La7Co3 (P63mc)

This crystal was derived from La7Ni3 (P63mc) by replacing Ni by Pd, then replacing Pd by Co.

Structure relaxed by PBE in a DFT program. Relaxed separately: the machine-learned potential MACE-MPA-0 and r2SCAN.

Computing times, on virtual CPUs of a shared Intel Xeon (Granite Rapids) server
Method | k-points | One run
PBE | 4×4×5 | 3.3 min on 2 CPUs
r2SCAN | 4×4×5 | 2.3 min on 2 CPUs
MACE-MPA-0 | n/a | under 1 s on 1 CPU
One run is the wall time to compute the 20-atom cell from scratch, at fixed geometry with those k-points, plus any analysis of its bands, orbitals and charges, which differs between methods.

The density of states is a broadened average over interpolated bands, and can be 20% or more from the value at the Fermi level itself. The properties listed below are for a state with no moment on Co.

data_La7Co3
_symmetry_space_group_name_H-M 'P63mc'
_symmetry_Int_Tables_number 186
_cell_length_a 9.871
_cell_length_b 9.871
_cell_length_c 6.552
_cell_angle_alpha 90
_cell_angle_beta 90
_cell_angle_gamma 120
loop_
_atom_site_label
_atom_site_fract_x
_atom_site_fract_y
_atom_site_fract_z
Co1 0.3714 0.1857 0.0398
La1 0.0761 0.5381 0.3185
La2 0.6667 0.3333 0.2623
La3 0.1248 0.2495 0.0113

Formation energy (eV/atom): PBE gives −0.100, MACE-MPA-0 gives −0.127, r2SCAN gives −0.003
Volume per atom (Å³): PBE gives 27.64, MACE-MPA-0 gives 27.83, r2SCAN gives 27.24
Bulk modulus (GPa): MACE-MPA-0 gives 42
Density of states within 0.4 eV of E_F (states/eV per atom): PBE gives 1.15, r2SCAN gives 1.02
Highest phonon at Γ (cm⁻¹): PBE gives 133, MACE-MPA-0 gives 125

It has no band gap in PBE.

At 0 K, PBE finds no imaginary vibration at the zone centre.